Relaxed structures: InGaAs2

The Ga and In atoms of InGaAs2 were arranged in different patterns on the sites that they share. All patterns used one cell of 16 atoms with 8 of these sites, and the atoms and the lattice relaxed.

InGaAs2 (Pmn21), relaxed in SCAN (VASP):
{"group": "Pmn2_1", "cell": {"a": 4.142, "b": 8.347, "c": 5.875}, "sites": [["As", "2a", 0, 0.3868, 0.2678], ["As", "2a", 0, 0.8628, 0.2291], ["Ga", "2a", 0, 0.6153, 0.0039], ["In", "2a", 0, 0.1334, 0.9992]]}

InGaAs2 (Pmn21), relaxed in LDA (CP2K):
{"group": "Pmn2_1", "cell": {"a": 4.113, "b": 8.277, "c": 5.831}, "sites": [["As", "2a", 0, 0.3878, 0.2678], ["As", "2a", 0, 0.863, 0.2297], ["Ga", "2a", 0, 0.6165, 0.0024], ["In", "2a", 0, 0.1337, 0.0001]]}

InGaAs2 (Fdd2), relaxed in r2SCAN (VASP):
{"group": "Fdd2", "cell": {"a": 8.347, "b": 8.352, "c": 11.7}, "sites": [["As", "16b", 0.0128, 0.2627, 0.0068], ["Ga", "8a", 0, 0, 0.6317], ["In", "8a", 0, 0, 0.1318]]}

InGaAs2 (Fdd2), relaxed in PBEsol (VASP):
{"group": "Fdd2", "cell": {"a": 8.331, "b": 8.338, "c": 11.664}, "sites": [["As", "16b", 0.0126, 0.2375, 0.7593], ["Ga", "8a", 0, 0, 0.6344], ["In", "8a", 0, 0, 0.1343]]}

InGaAs2 (Fdd2), relaxed in LDA (CP2K):
{"group": "Fdd2", "cell": {"a": 8.272, "b": 8.279, "c": 11.582}, "sites": [["As", "16b", 0.0126, 0.2624, 0.0068], ["Ga", "8a", 0, 0, 0.6316], ["In", "8a", 0, 0, 0.1318]]}

InGaAs2 (Pmm2), relaxed in r2SCAN (VASP):
{"group": "Pmm2", "cell": {"a": 4.153, "b": 4.155, "c": 5.918}, "sites": [["As", "1b", 0, 0.5, 0.7674], ["As", "1c", 0.5, 0, 0.2276], ["Ga", "1a", 0, 0, 0.9974], ["In", "1d", 0.5, 0.5, 0.4974]]}

InGaAs2 (Pmm2), relaxed in PBEsol (VASP):
{"group": "Pmm2", "cell": {"a": 4.146, "b": 4.15, "c": 5.904}, "sites": [["As", "1b", 0, 0.5, 0.7673], ["As", "1c", 0.5, 0, 0.2277], ["Ga", "1a", 0, 0, 0.9974], ["In", "1d", 0.5, 0.5, 0.4973]]}

InGaAs2 (Pmm2), relaxed in LDA (CP2K):
{"group": "Pmm2", "cell": {"a": 4.116, "b": 4.121, "c": 5.862}, "sites": [["As", "1b", 0, 0.5, 0.7673], ["As", "1c", 0.5, 0, 0.2278], ["Ga", "1a", 0, 0, 0.9974], ["In", "1d", 0.5, 0.5, 0.4974]]}

InGaAs2 (Aem2), relaxed in r2SCAN (VASP):
{"group": "Aem2", "cell": {"a": 8.348, "b": 8.325, "c": 11.729}, "sites": [["As", "4c", 0.0117, 0.25, 0.3854], ["As", "4c", 0.4863, 0.25, 0.3661], ["As", "8d", 0.2375, 0.0128, 0.1262], ["Ga", "4a", 0, 0, 0.0026], ["Ga", "4c", 0.2402, 0.25, 0.2515], ["In", "4b", 0.5, 0, 0.0008], ["In", "4c", 0.2426, 0.25, 0.7514]]}

InGaAs2 (Aem2), relaxed in PBEsol (VASP):
{"group": "Aem2", "cell": {"a": 8.337, "b": 8.305, "c": 11.713}, "sites": [["As", "4c", 0.0115, 0.25, 0.3852], ["As", "4c", 0.4865, 0.25, 0.3662], ["As", "8d", 0.2376, 0.0126, 0.1261], ["Ga", "4a", 0, 0, 0.0023], ["Ga", "4c", 0.2402, 0.25, 0.2515], ["In", "4b", 0.5, 0, 0.0012], ["In", "4c", 0.2427, 0.25, 0.7515]]}

InGaAs2 (Aem2), relaxed in SCAN (VASP):
{"group": "Aem2", "cell": {"a": 8.332, "b": 8.303, "c": 11.714}, "sites": [["As", "4c", 0.011, 0.25, 0.3846], ["As", "4c", 0.4854, 0.25, 0.3666], ["As", "8d", 0.2375, 0.0119, 0.126], ["Ga", "4a", 0, 0, 0.0022], ["Ga", "4c", 0.2399, 0.25, 0.2508], ["In", "4b", 0.5, 0, 0.0017], ["In", "4c", 0.2442, 0.25, 0.7523]]}

InGaAs2 (Aem2), relaxed in LDA (CP2K):
{"group": "Aem2", "cell": {"a": 8.277, "b": 8.245, "c": 11.63}, "sites": [["As", "4c", 0.011, 0.25, 0.3852], ["As", "4c", 0.4861, 0.25, 0.3662], ["As", "8d", 0.2376, 0.0126, 0.1261], ["Ga", "4a", 0, 0, 0.0023], ["Ga", "4c", 0.2397, 0.25, 0.2516], ["In", "4b", 0.5, 0, 0.0012], ["In", "4c", 0.2432, 0.25, 0.7515]]}
